Relaxed structures: KRbSn2O3

In KRbSn2O3, one Sn atom in 8 was replaced by In or Sb. All runs used one cell of 28 atoms, in which the atoms and the lattice relaxed.

In substituting for Sn in KRbSn2O3 (R-3m), 1 in 8, spin-polarized, relaxed in PBEsol (VASP):
{"group": "R3m", "cell": {"a": 12.15, "c": 14.644}, "sites": [["In", "3a", 0, 0, 0.7645], ["K", "3a", 0, 0, 0.4973], ["K", "9b", 0.006, 0.503, 0.5001], ["O", "9b", 0.0834, 0.1668, 0.167], ["O", "9b", 0.1717, 0.0859, 0.8377], ["O", "18c", 0.0853, 0.4177, 0.165], ["Rb", "3a", 0, 0, 0.9986], ["Rb", "9b", 0.1672, 0.3344, 0.3335], ["Sn", "3a", 0, 0, 0.239], ["Sn", "9b", 0.0014, 0.5007, 0.7599], ["Sn", "9b", 0.0053, 0.5027, 0.2388]]}

Sb substituting for Sn in KRbSn2O3 (R-3m), 1 in 8, spin-polarized, relaxed in PBEsol (VASP):
{"group": "R3m", "cell": {"a": 12.037, "c": 14.542}, "sites": [["K", "3a", 0, 0, 0.5008], ["K", "9b", 0.1676, 0.3352, 0.8333], ["O", "9b", 0.0833, 0.1667, 0.167], ["O", "9b", 0.1619, 0.0809, 0.8315], ["O", "18c", 0.0009, 0.2516, 0.5], ["Rb", "3a", 0, 0, 0.0014], ["Rb", "9b", 0.0017, 0.5009, 0.9999], ["Sb", "3a", 0, 0, 0.758], ["Sn", "3a", 0, 0, 0.2418], ["Sn", "9b", 0.0002, 0.5001, 0.759], ["Sn", "9b", 0.0007, 0.5004, 0.2421]]}
